Relaxed structures: VNi2

The outermost plane of Ni on both faces of a (001) film of VNi2 was replaced by Ag or Pt. The film has 6 atoms in its cell. They relaxed, at the in-plane lattice that an earlier step gave it.

A (001) film of VNi2, about 8 Å thick, relaxed in PBEsol (VASP):
6
Lattice="3.518 0 0 0 2.4972 0 0 0 19.2733" pbc="T T F"
Ni 0 0 6.559
V 1.759 1.249 7.785
Ni 0 0 9.042
Ni 1.759 1.249 10.232
V 0 0 11.489
Ni 1.759 1.249 12.714

A (001) film of VNi2, about 8 Å thick, with Ag for the outermost Ni, relaxed in PBEsol (VASP):
6
Lattice="3.518 0 0 0 2.4972 0 0 0 19.1554" pbc="T T F"
Ag 0 0 6.013
V 1.759 1.249 7.756
Ni 0 0 8.963
Ni 1.759 1.249 10.192
V 0 0 11.4
Ag 1.759 1.249 13.143

A (001) film of VNi2, about 8 Å thick, with Pt for the outermost Ni, relaxed in PBEsol (VASP):
6
Lattice="3.518 0 0 0 2.4972 0 0 0 19.1554" pbc="T T F"
Pt 0 0 6.344
V 1.759 1.249 7.736
Ni 0 0 9
Ni 1.759 1.249 10.156
V 0 0 11.42
Pt 1.759 1.249 12.811
